Computed properties of Zr5Se2S2 (C2/m)

This crystal was built from Zr5Se4 (I4/m) by replacing 50% of the Se by S in an ordered pattern.

VASP relaxed the cell in r2SCAN, with PBE PAW potentials (S, Se, Zr_sv), a 450 eV cutoff, Gaussian smearing of 0.1 eV. That geometry also served for SOGGA11 (VASP). A copy was also relaxed with PBEsol (Quantum ESPRESSO) and the machine-learned potential MACE-MPA-0.

Computing times, on virtual CPUs of a shared Intel Xeon server
Method | k-points | One run
r2SCAN (VASP) | 9×9×9 | not given
r2SCAN (GPAW) | 9×9×9 | 33 min on 8 CPUs
PBEsol (Quantum ESPRESSO) | 9×9×9 | not given
SOGGA11 (VASP) | 9×9×9 | not given
MACE-MPA-0 | n/a | under 1 s on 1 CPU
One run is the wall time to compute the 9-atom cell from scratch, at fixed geometry with those k-points, plus any analysis of its bands, orbitals and charges, which differs between methods.

The formation energy's elemental references include the S8 molecule. SOGGA11 is a GGA of the Minnesota family, which keeps the gradient expansion to second order and was otherwise fitted to molecules. The density of states is a broadened average over interpolated bands, and can be 20% or more from the value at the Fermi level itself.

Formation energy (eV/atom): r2SCAN gives −1.377, PBEsol gives −1.329, MACE-MPA-0 gives −1.225
Volume per atom (Å³): r2SCAN gives 21.28, PBEsol gives 20.56, MACE-MPA-0 gives 21.25
Bulk modulus (GPa): MACE-MPA-0 gives 74
Density of states within 0.4 eV of E_F (states/eV per atom): r2SCAN gives 0.59, PBEsol gives 0.64, SOGGA11 gives 0.64

It has no band gap in r2SCAN, and the states at the Fermi level are mainly Zr d. The tight-binding model GFN1-xTB has no result, as it failed a test of convergence.

At 0 K, MACE-MPA-0 finds no imaginary vibration in a supercell of 18 atoms. Its r2SCAN energy of mixing from Zr5Se4 and Zr5S4 in the I4/m structure is −4 meV/atom.

The crystal is monoclinic (C2/m). Its primitive cell in POSCAR format:
Zr5Se2S2
1.0
0 0 -3.6143
4.99 -5.3221 -1.8071
-4.9762 -5.3127 1.8071
Se S Zr
2 2 5
Direct
0.7157 0.2291 0.6605
0.2843 0.7709 0.3395
0.9391 0.3081 0.1864
0.0609 0.6919 0.8136
0 0 0
0.6306 0.0608 0.3219
0.3694 0.9392 0.6781
0.7076 0.661 0.0761
0.2924 0.339 0.9239